Orthorhombic Mo4RuPt2Ni from first principles

This crystal was modelled from Mo4RhPt2Ni (Amm2; itself made from MoPt by substitution) by replacing Rh by Ru.

Structure relaxed by r2SCAN in the program VASP. Relaxed separately: the machine-learned potential MACE-MPA-0.

Computing times, on virtual CPUs of a shared Intel Xeon server
Method | k-points | One run
r2SCAN (VASP) | 8×8×8 | 3.2 min on 12 CPUs
TM (VASP) | 8×8×8 | 5.1 min on 8 CPUs
MACE-MPA-0 | n/a | under 1 s on 1 CPU
One run is the wall time to compute the 8-atom cell from scratch, at fixed geometry with those k-points, plus any analysis of its bands, orbitals and charges, which differs between methods.

The properties listed below are for a state with no moment on Ni. The density of states is a broadened average over interpolated bands, and can be 20% or more from the value at the Fermi level itself.

The crystal is orthorhombic (Amm2). Its primitive cell in POSCAR format:
Mo4RuPt2Ni
1.0
4.4616 0 0
0 2.7307 4.786
0 -2.7307 4.786
Ni Mo Ru Pt
1 4 1 2
Direct
0.5 0.1672 0.1672
0 0.3273 0.3273
0.5 0.6671 0.6671
0 0.831 0.3353
0 0.3353 0.831
0 0.8376 0.8376
0.5 0.1678 0.6671
0.5 0.6671 0.1678

Formation energy (eV/atom): r2SCAN gives −0.037, MACE-MPA-0 gives −0.078
Volume per atom (Å³): r2SCAN gives 14.58, MACE-MPA-0 gives 14.65
Bulk modulus (GPa): MACE-MPA-0 gives 257
Density of states at E_F (states/eV per atom): r2SCAN gives 0.92

It has no band gap in r2SCAN.

At 0 K, MACE-MPA-0 finds no imaginary vibration in a supercell of 64 atoms.